Relaxed structures: La4CoBi2

The crystal structure of La4CoBi2 was changed from I4/mmm to Cmmm or P21/m. The composition was held, and the atoms and the lattice relaxed within each structure's symmetry.

La4CoBi2 (I4/mmm), relaxed in PBEsol (our DFT code):
{"group": "I4/mmm", "cell": {"a": 4.939, "c": 17.707}, "sites": [["Bi", "4e", 0, 0, 0.3579], ["Co", "2a", 0, 0, 0], ["La", "4c", 0, 0.5, 0], ["La", "4e", 0, 0, 0.1701]]}

La4CoBi2 (I4/mmm), relaxed in BEEF-vdW (VASP):
{"group": "I4/mmm", "cell": {"a": 5.067, "c": 18.001}, "sites": [["Bi", "4e", 0, 0, 0.3575], ["Co", "2a", 0, 0, 0], ["La", "4c", 0, 0.5, 0], ["La", "4e", 0, 0, 0.1694]]}

La4CoBi2 (I4/mmm), relaxed in HSE06 (our DFT code):
{"group": "I4/mmm", "cell": {"a": 4.985, "c": 17.967}, "sites": [["Bi", "4e", 0, 0, 0.3573], ["Co", "2a", 0, 0, 0], ["La", "4c", 0, 0.5, 0], ["La", "4e", 0, 0, 0.1701]]}

La4CoBi2 (I4/mmm), relaxed in HSE12 (our DFT code):
{"group": "I4/mmm", "cell": {"a": 4.979, "c": 17.993}, "sites": [["Bi", "4e", 0, 0, 0.3572], ["Co", "2a", 0, 0, 0], ["La", "4c", 0, 0.5, 0], ["La", "4e", 0, 0, 0.1701]]}

La4CoBi2 (Cmmm), relaxed in BEEF-vdW (VASP):
{"group": "Cmmm", "cell": {"a": 5.278, "b": 16.939, "c": 4.951}, "sites": [["Bi", "4j", 0, 0.1513, 0.5], ["Co", "2b", 0, 0.5, 0], ["La", "2a", 0, 0, 0], ["La", "2c", 0, 0.5, 0.5], ["La", "4i", 0, 0.3258, 0]]}

La4CoBi2 (Cmmm), relaxed in HSE06 (our DFT code):
{"group": "Cmmm", "cell": {"a": 5.189, "b": 17.069, "c": 4.864}, "sites": [["Bi", "4j", 0, 0.1504, 0.5], ["Co", "2b", 0, 0.5, 0], ["La", "2a", 0, 0, 0], ["La", "2c", 0, 0.5, 0.5], ["La", "4i", 0, 0.3279, 0]]}

La4CoBi2 (Cmmm), relaxed in HSE12 (our DFT code):
{"group": "Cmmm", "cell": {"a": 5.176, "b": 17.14, "c": 4.857}, "sites": [["Bi", "4j", 0, 0.1501, 0.5], ["Co", "2b", 0, 0.5, 0], ["La", "2a", 0, 0, 0], ["La", "2c", 0, 0.5, 0.5], ["La", "4i", 0, 0.3284, 0]]}

La4CoBi2 (P21/m), relaxed in PBEsol (our DFT code):
{"group": "P2_1/m", "cell": {"a": 6.707, "b": 6.833, "c": 9.755, "beta": 108.19}, "sites": [["Bi", "2e", 0.1864, 0.25, 0.4474], ["Bi", "2e", 0.3315, 0.75, 0.0655], ["Co", "2e", 0.0049, 0.75, 0.1729], ["La", "2e", 0.1918, 0.25, 0.0993], ["La", "2e", 0.2847, 0.75, 0.402], ["La", "4f", 0.2362, 0.505, 0.7551]]}

La4CoBi2 (P21/m), relaxed in BEEF-vdW (VASP):
{"group": "P2_1/m", "cell": {"a": 6.904, "b": 6.992, "c": 9.965, "beta": 109.01}, "sites": [["Bi", "2e", 0.1847, 0.25, 0.4487], ["Bi", "2e", 0.3319, 0.75, 0.0668], ["Co", "2e", 0.0056, 0.75, 0.1718], ["La", "2e", 0.1907, 0.25, 0.1015], ["La", "2e", 0.2887, 0.75, 0.4033], ["La", "4f", 0.2351, 0.5036, 0.7572]]}

La4CoBi2 (P21/m), relaxed in HSE06 (our DFT code):
{"group": "P2_1/m", "cell": {"a": 6.961, "b": 6.95, "c": 9.872, "beta": 110.22}, "sites": [["Bi", "2e", 0.2588, 0.25, 0.9297], ["Bi", "2e", 0.2687, 0.25, 0.4516], ["Co", "2e", 0.1579, 0.75, 0.1764], ["La", "2e", 0.0795, 0.75, 0.8972], ["La", "2e", 0.1158, 0.75, 0.4005], ["La", "4f", 0.4693, 0.002, 0.2383]]}

La4CoBi2 (P21/m), relaxed in HSE12 (our DFT code):
{"group": "P2_1/m", "cell": {"a": 6.972, "b": 6.957, "c": 9.853, "beta": 110.07}, "sites": [["Bi", "2e", 0.259, 0.25, 0.9295], ["Bi", "2e", 0.2697, 0.25, 0.4521], ["Co", "2e", 0.1559, 0.75, 0.1777], ["La", "2e", 0.0781, 0.75, 0.8969], ["La", "2e", 0.1161, 0.75, 0.4], ["La", "4f", 0.468, 0.0019, 0.2379]]}
